Relaxed structures: Ti2CSi

Films of Ti2CSi with (010) faces were cut to different thicknesses. Each has the bulk's composition, and bare surfaces. Indices refer to the conventional cell of the ordered crystal (Pmc21). The in-plane lattice was held at the bulk's, and all atoms relaxed.

The (010) surface of Ti2CSi (Pmc21), 4.7 Å film, relaxed in PBEsol:
8
Lattice="6.2608 0 0 0 3.1662 0 0 0 16.4869" pbc="T T F"
Si 0.032 1.583 6.312
Ti 2.083 0 6.761
C 6.151 0 7.708
Ti 4.256 1.583 7.772
Ti 1.125 1.583 8.714
C 3.021 0 8.779
Ti 5.213 0 9.726
Si 3.163 1.583 10.175

The (010) surface of Ti2CSi (Pmc21), 4.7 Å film, relaxed in r2SCAN:
8
Lattice="6.3162 0 0 0 3.1793 0 0 0 16.4869" pbc="T T F"
Si 0.032 1.59 6.317
Ti 2.094 0 6.747
C 6.214 0 7.713
Ti 4.293 1.59 7.757
Ti 1.135 1.59 8.73
C 3.055 0 8.774
Ti 5.252 0 9.74
Si 3.19 1.59 10.17

The (010) surface of Ti2CSi (Pmc21), 9.4 Å film, relaxed in PBEsol:
16
Lattice="6.2608 0 0 0 3.1662 0 0 0 21.1713" pbc="T T F"
Si 0.016 1.583 6.352
Ti 2.053 0 6.695
C 6.162 0 7.691
Ti 4.202 1.583 7.707
C 2.915 0 8.771
Ti 1.139 1.583 8.771
Ti 5.211 0 9.78
Si 3.344 1.583 10.014
Si 0.213 1.583 11.158
Ti 2.081 0 11.392
C 6.046 0 12.4
Ti 4.27 1.583 12.401
C 3.032 0 13.481
Ti 1.072 1.583 13.464
Ti 5.184 0 14.476
Si 3.146 1.583 14.82

The (010) surface of Ti2CSi (Pmc21), 9.4 Å film, relaxed in r2SCAN:
16
Lattice="6.3162 0 0 0 3.1793 0 0 0 21.1713" pbc="T T F"
Si 0.01 1.59 6.349
Ti 2.06 0 6.672
C 6.221 0 7.681
Ti 4.234 1.59 7.677
C 2.94 0 8.776
Ti 1.149 1.59 8.777
Ti 5.265 0 9.794
Si 3.385 1.59 9.999
Si 0.227 1.59 11.172
Ti 2.107 0 11.377
C 6.098 0 12.395
Ti 4.308 1.59 12.395
C 3.063 0 13.49
Ti 1.076 1.59 13.494
Ti 5.218 0 14.499
Si 3.169 1.59 14.822

The (010) surface of Ti2CSi (Pmc21), 14.1 Å film, relaxed in PBEsol:
24
Lattice="6.2608 0 0 0 3.1662 0 0 0 25.8557" pbc="T T F"
Si 0.01 1.583 6.352
Ti 2.05 0 6.697
C 6.147 0 7.693
Ti 4.204 1.583 7.703
C 2.904 0 8.779
Ti 1.129 1.583 8.773
Ti 5.209 0 9.802
Si 3.344 1.583 9.995
Si 0.221 1.583 11.165
Ti 2.075 0 11.344
C 6.028 0 12.37
Ti 4.242 1.583 12.366
C 2.898 0 13.485
Ti 1.111 1.583 13.489
Ti 5.206 0 14.512
Si 3.351 1.583 14.691
Si 0.214 1.583 15.861
Ti 2.079 0 16.054
C 6.034 0 17.076
Ti 4.26 1.583 17.083
C 3.017 0 18.162
Ti 1.074 1.583 18.152
Ti 5.18 0 19.159
Si 3.14 1.583 19.504

The (010) surface of Ti2CSi (Pmc21), 14.1 Å film, relaxed in r2SCAN:
24
Lattice="6.3162 0 0 0 3.1793 0 0 0 25.8557" pbc="T T F"
Si 0.003 1.59 6.336
Ti 2.055 0 6.662
C 6.206 0 7.67
Ti 4.236 1.59 7.661
C 2.927 0 8.772
Ti 1.137 1.59 8.768
Ti 5.261 0 9.802
Si 3.383 1.59 9.969
Si 0.233 1.59 11.169
Ti 2.101 0 11.324
Ti 4.279 1.59 12.349
C 6.077 0 12.361
C 2.919 0 13.494
Ti 1.121 1.59 13.506
Ti 5.259 0 14.532
Si 3.391 1.59 14.687
Si 0.225 1.59 15.887
Ti 2.103 0 16.053
C 6.085 0 17.084
Ti 4.295 1.59 17.088
C 3.048 0 18.186
Ti 1.078 1.59 18.195
Ti 5.213 0 19.194
Si 3.162 1.59 19.52
